La6Ag5Al (Cmmm)

The starting structure is a calculated one from the Alexandria database (agm006098007).

Method
Structure relaxed by r2SCAN in our DFT code. Also run on that structure: the hybrid HSE06 (our DFT code). Relaxed separately: PBEsol (our DFT code).

Computing times, on virtual CPUs of a shared AMD EPYC server
Method | k-points | One run
r2SCAN (our DFT code) | 6×6×4 | 2.2 min on 1 CPU
r2SCAN (VASP) | 6×6×4 | not given
PBEsol (our DFT code) | 6×6×4 | 63 s on 1 CPU
HSE06 (our DFT code) | 6×6×4 | 64 s on 12 CPUs
One run is the wall time to compute the 12-atom cell from scratch, at fixed geometry with those k-points, plus any analysis of its bands, orbitals and charges, which differs between methods.

HSE06 tends to make a metal's bands too wide and its moments too large, so a GGA is often nearer to measurement. The density of states is a broadened average over interpolated bands, and can be 20% or more from the value at the Fermi level itself.

Structure
The crystal is orthorhombic (Cmmm). Its primitive cell in JSON:
{"lattice_angstrom": [[2.6835, -8.086, 0.0], [2.6835, 8.086, 0.0], [0.0, 0.0, 7.6986]], "species": ["Al", "Ag", "Ag", "Ag", "Ag", "Ag", "La", "La", "La", "La", "La", "La"], "fractional": [[0.5, 0.5, 0.5], [0.5, 0.5, 0.0], [0.8323, 0.1677, 0.0], [0.1677, 0.8323, 0.0], [0.8431, 0.1569, 0.5], [0.1569, 0.8431, 0.5], [0.0, 0.0, 0.2454], [0.0, 0.0, 0.7546], [0.668, 0.332, 0.2533], [0.332, 0.668, 0.7467], [0.332, 0.668, 0.2533], [0.668, 0.332, 0.7467]]}

Stability
At 0 K, PBEsol finds no imaginary vibration at the zone centre.

Properties
Formation energy (eV/atom): r2SCAN gives −0.285, PBEsol gives −0.243
Volume per atom (Å³): r2SCAN gives 27.84, PBEsol gives 26.46
Bulk modulus (GPa): PBEsol gives 56
Density of states within 0.4 eV of E_F (states/eV per atom): r2SCAN gives 0.94, HSE06 gives 0.77, PBEsol gives 1.02
Shear modulus (GPa): PBEsol gives 13
Debye temperature from elasticity (K): PBEsol gives 151

It has no band gap in r2SCAN, and the states at the Fermi level are mainly La d. It has none in HSE06 either.